Relaxed structures: HfRhGe

In HfRhGe at 2 GPa, every Rh atom was replaced by Ag, Pt or Au. Each began in the structure of HfRhGe, and the atoms and the lattice relaxed at 2 GPa within its symmetry.

HfRhGe (P-62m), at 2 GPa, relaxed in PBEsol (GPAW):
{"group": "P-62m", "cell": {"a": 6.534, "c": 3.886}, "sites": [["Ge", "1b", 0, 0, 0.5], ["Ge", "2c", "1/3", "2/3", 0], ["Hf", "3g", 0, 0.5757, 0.5], ["Rh", "3f", 0, 0.2473, 0]]}

HfRhGe (P-62m), at 2 GPa, relaxed in LAK (VASP):
{"group": "P-62m", "cell": {"a": 6.623, "c": 3.95}, "sites": [["Ge", "1b", 0, 0, 0.5], ["Ge", "2c", "1/3", "2/3", 0], ["Hf", "3g", 0, 0.5729, 0.5], ["Rh", "3f", 0, 0.25, 0]]}

HfAgGe (P-62m), at 2 GPa, relaxed in PBEsol (GPAW):
{"group": "P-62m", "cell": {"a": 6.732, "c": 3.956}, "sites": [["Ag", "3f", 0, 0.2521, 0], ["Ge", "1b", 0, 0, 0.5], ["Ge", "2c", "1/3", "2/3", 0], ["Hf", "3g", 0, 0.5866, 0.5]]}

HfAgGe (P-62m), at 2 GPa, relaxed in LAK (VASP):
{"group": "P-62m", "cell": {"a": 6.886, "c": 4.027}, "sites": [["Ag", "3f", 0, 0.2525, 0], ["Ge", "1b", 0, 0, 0.5], ["Ge", "2c", "1/3", "2/3", 0], ["Hf", "3g", 0, 0.588, 0.5]]}

HfPtGe (P-62m), at 2 GPa, relaxed in PBEsol (GPAW):
{"group": "P-62m", "cell": {"a": 6.667, "c": 3.857}, "sites": [["Ge", "1b", 0, 0, 0.5], ["Ge", "2c", "1/3", "2/3", 0], ["Hf", "3g", 0, 0.5866, 0.5], ["Pt", "3f", 0, 0.2604, 0]]}

HfPtGe (P-62m), at 2 GPa, relaxed in LAK (VASP):
{"group": "P-62m", "cell": {"a": 6.768, "c": 3.895}, "sites": [["Ge", "1b", 0, 0, 0.5], ["Ge", "2c", "1/3", "2/3", 0], ["Hf", "3g", 0, 0.5876, 0.5], ["Pt", "3f", 0, 0.268, 0]]}

HfAuGe (P-62m), at 2 GPa, relaxed in PBEsol (GPAW):
{"group": "P-62m", "cell": {"a": 6.776, "c": 3.952}, "sites": [["Au", "3f", 0, 0.2625, 0], ["Ge", "1b", 0, 0, 0.5], ["Ge", "2c", "1/3", "2/3", 0], ["Hf", "3g", 0, 0.5919, 0.5]]}

HfAuGe (P-62m), at 2 GPa, relaxed in LAK (VASP):
{"group": "P-62m", "cell": {"a": 6.882, "c": 4.006}, "sites": [["Au", "3f", 0, 0.2681, 0], ["Ge", "1b", 0, 0, 0.5], ["Ge", "2c", "1/3", "2/3", 0], ["Hf", "3g", 0, 0.5947, 0.5]]}
